Relaxed structures: Ti2HfCN2

In Ti2HfCN2, every Ti atom was replaced by V, Zr or Mo. Each began in the structure of Ti2HfCN2, and the atoms and the lattice relaxed within its symmetry.

V2HfCN2 (P3m1), relaxed in PBEsol (VASP):
{"group": "P3m1", "cell": {"a": 3.031, "c": 7.254}, "sites": [["C", "1b", "1/3", "2/3", 0.8122], ["Hf", "1a", 0, 0, 0.0001], ["N", "1a", 0, 0, 0.4951], ["N", "1c", "2/3", "1/3", 0.1853], ["V", "1b", "1/3", "2/3", 0.3517], ["V", "1c", "2/3", "1/3", 0.6556]]}

Zr2HfCN2 (P3m1), held on the lattice of Ti2HfCN2, relaxed in PBEsol (VASP):
{"group": "P3m1", "cell": {"a": 3.082, "c": 7.484}, "sites": [["C", "1b", "1/3", "2/3", 0.837], ["Hf", "1a", 0, 0, 0.0005], ["N", "1a", 0, 0, 0.4965], ["N", "1c", "2/3", "1/3", 0.1662], ["Zr", "1b", "1/3", "2/3", 0.3332], ["Zr", "1c", "2/3", "1/3", 0.6667]]}
